Relaxed structures: FeGeO3

Films of FeGeO3 were cut with (001) or (110) faces. Each has the bulk's composition, and bare surfaces. The in-plane lattice was held at the bulk's, and all atoms relaxed.

The (110) surface of FeGeO3 (C2/c), 13.0 Å film, spin-polarized, relaxed in r2SCAN:
40
Lattice="5.1742 0.0243 0 -1.0382 6.6128 0 0 0 25.4964" pbc="T T F"
O 0.982 4.912 6.328
O 0.477 1.957 6.946
Fe 1.484 0.01 6.972
Ge 1.111 3.542 7.353
O 3.769 6.094 7.678
Fe 4.003 1.259 7.823
O 2.842 3.303 7.885
O 2.349 0.506 8.669
Ge 3.713 4.675 8.689
O 0.212 4.02 8.88
O -0.091 1.331 9.99
Ge 1.593 0.791 10.202
O 3.017 4.957 10.25
O 2.492 2.187 10.868
Fe 1.339 4.159 10.95
Ge 4.178 1.927 11.424
O 0.519 6.098 11.358
O -0.304 3.425 11.853
Fe 3.907 5.282 12.135
O 4.116 0.595 12.558
O 2.151 4.411 12.938
Fe 1.322 6.337 13.361
O 1.397 1.557 13.643
Ge 2.089 3.08 14.072
O -0.464 5.497 14.138
Fe 4.928 0.848 14.546
O 3.775 2.82 14.628
O 3.25 0.049 15.246
Ge -0.5 4.192 15.295
O 1.184 3.651 15.506
O 0.881 0.962 16.616
Ge 2.554 0.332 16.807
O 3.918 4.5 16.827
O 3.425 1.704 17.612
Fe 2.264 3.748 17.673
O 1.46 5.526 17.818
Ge -0.019 1.44 18.143
Fe -0.391 4.972 18.524
O 0.615 3.026 18.551
O 0.11 0.07 19.168

The (110) surface of FeGeO3 (C2/c), 13.0 Å film, spin-polarized, relaxed in PBEsol:
40
Lattice="5.1402 -0.0002 0 -1.0625 6.5719 0 0 0 25.4964" pbc="T T F"
O 0.965 5.184 6.401
O 0.486 2.166 6.939
Fe 1.437 0.312 7.005
Ge 1.095 3.773 7.404
O 3.779 6.232 7.786
Fe 4.005 1.399 7.876
O 2.822 3.463 7.919
O 2.326 0.649 8.692
Ge 3.678 4.799 8.798
O 0.221 4.18 8.972
O -0.198 1.514 9.913
Ge 1.492 0.952 10.193
O 2.947 5.096 10.358
O 2.357 2.376 10.877
Fe 1.323 4.388 11.166
Ge 4.067 2.103 11.378
O 0.37 6.196 11.357
O -0.323 3.571 11.898
Fe 3.748 5.387 12.295
O 4 0.712 12.47
O 2.202 4.231 13.027
Fe 1.392 6.127 13.201
O 1.385 1.371 13.599
Ge 2.135 2.839 14.119
O -0.37 5.319 14.139
Fe 4.879 0.555 14.33
O 3.845 2.566 14.619
O 2.193 6.418 15.139
Ge -0.43 3.99 15.304
O 1.26 3.429 15.584
O 0.841 0.762 16.525
Ge 2.524 0.143 16.698
O 3.876 4.293 16.804
O 3.38 1.479 17.577
Fe 2.197 3.543 17.621
O 1.361 5.282 17.71
Ge -0.032 1.17 18.092
Fe -0.375 4.63 18.491
O 0.577 2.777 18.558
O -0.966 6.33 19.095
